Relaxed structures: WMoTe4

One point defect at a time was put into WMoTe4: Mo vacancy; Te vacancy (next to 2 Mo and 1 W); W vacancy. The perfect cell has 24 atoms. Its lattice was held, and the atoms relaxed.

A neutral Mo vacancy in WMoTe4 (Pmma), 24-atom cell, relaxed in rev-vdW-DF2 (VASP):
{"group": "Amm2", "cell": {"a": 14.085, "b": 7.072, "c": 12.249}, "sites": [["Mo", "2a", 0, 0, 0.3338], ["Mo", "2a", 0, 0, 0.8334], ["Mo", "2b", 0.5, 0, 0.1815], ["Te", "4c", 0.1288, 0, "1/6"], ["Te", "4c", 0.1297, 0, 0.6672], ["Te", "4c", 0.3591, 0, 0.3319], ["Te", "4c", 0.3793, 0, 0.8336], ["Te", "8f", 0.1291, 0.2497, 0.9167], ["Te", "8f", 0.3789, 0.2471, 0.5837], ["W", "4d", 0, 0.249, 0.5833], ["W", "4e", 0.5, 0.2239, 0.4091]]}

A neutral Mo vacancy in WMoTe4 (Pmma), 24-atom cell, relaxed in optB88-vdW (CP2K):
{"group": "Amm2", "cell": {"a": 14.437, "b": 7.254, "c": 12.56}, "sites": [["Mo", "2a", 0, 0, 0.8218], ["Mo", "2b", 0.5, 0, 0.1663], ["Mo", "2b", 0.5, 0, 0.6662], ["Te", "4c", 0.1193, 0, 0.165], ["Te", "4c", 0.1346, 0, 0.6675], ["Te", "4c", 0.3742, 0, 0.3333], ["Te", "4c", 0.3745, 0, 0.8336], ["Te", "8f", 0.12, 0.2493, 0.4172], ["Te", "8f", 0.374, 0.2498, 0.083], ["W", "4d", 0, 0.2295, 0.5893], ["W", "4e", 0.5, 0.2496, 0.4168]]}

A neutral Te vacancy (next to 2 Mo and 1 W) in WMoTe4 (Pmma), 24-atom cell, relaxed in rev-vdW-DF2 (VASP):
23
Lattice="0 7.0716 0 0 -3.5358 -6.1245 -14.0848 0 0" pbc="T T T"
W -10.56 -1.768 -5.107
Te -1.611 -1.768 -5.098
W -10.547 1.768 -5.107
Te -5.35 1.768 -5.108
Te -1.763 1.768 -5.061
Mo -3.534 -0.113 -4.171
Mo -3.534 3.648 -4.171
Te -12.367 0.004 -4.075
Te -8.733 -0.006 -4.081
Te -12.367 3.531 -4.075
Te -8.733 3.542 -4.081
Te -1.774 0.037 -2.069
Te -1.774 3.499 -2.069
Mo -10.547 0 -2.035
Te -5.33 0.004 -2.04
Mo -10.547 3.536 -2.035
Te -5.33 3.531 -2.04
Te -12.371 1.768 -1.027
Te -8.731 1.768 -1.015
Te -12.37 5.304 -1.022
Te -8.728 5.304 -1.022
W -3.543 5.304 -1.008
W -3.53 1.768 -0.87

A neutral Te vacancy (next to 2 Mo and 1 W) in WMoTe4 (Pmma), 24-atom cell, relaxed in optB88-vdW (CP2K):
23
Lattice="0 7.2539 0 0 -3.6269 -6.2799 -14.4366 0 0" pbc="T T T"
W -10.817 -1.813 -5.236
Te -1.72 -1.813 -5.233
W -10.81 1.813 -5.235
Te -5.441 1.813 -5.244
Te -1.841 1.813 -5.201
Mo -3.625 -0.101 -4.267
Mo -3.625 3.728 -4.267
Te -12.624 0.002 -4.186
Te -8.998 -0.004 -4.189
Te -12.624 3.625 -4.186
Te -8.998 3.631 -4.189
Mo -10.81 0 -2.088
Te -5.418 0.006 -2.081
Te -1.852 0.032 -2.116
Mo -10.81 3.626 -2.088
Te -5.418 3.621 -2.081
Te -1.852 3.595 -2.116
Te -12.631 1.813 -1.046
Te -8.991 1.813 -1.039
Te -12.63 5.44 -1.043
Te -8.992 5.44 -1.044
W -3.626 5.44 -1.036
W -3.612 1.813 -0.916

A neutral W vacancy in WMoTe4 (Pmma), 24-atom cell, relaxed in optB88-vdW (CP2K):
{"group": "Amm2", "cell": {"a": 14.437, "b": 7.254, "c": 12.56}, "sites": [["Mo", "4d", 0, 0.2422, 0.0864], ["Mo", "4e", 0.5, 0.2499, 0.4164], ["Te", "4c", 0.1236, 0, 0.6679], ["Te", "4c", 0.1294, 0, 0.1666], ["Te", "4c", 0.3739, 0, 0.3334], ["Te", "4c", 0.3741, 0, 0.8333], ["Te", "8f", 0.1228, 0.2483, 0.9157], ["Te", "8f", 0.3744, 0.2499, 0.5836], ["W", "2a", 0, 0, 0.3278], ["W", "2b", 0.5, 0, 0.1671], ["W", "2b", 0.5, 0, 0.6671]]}
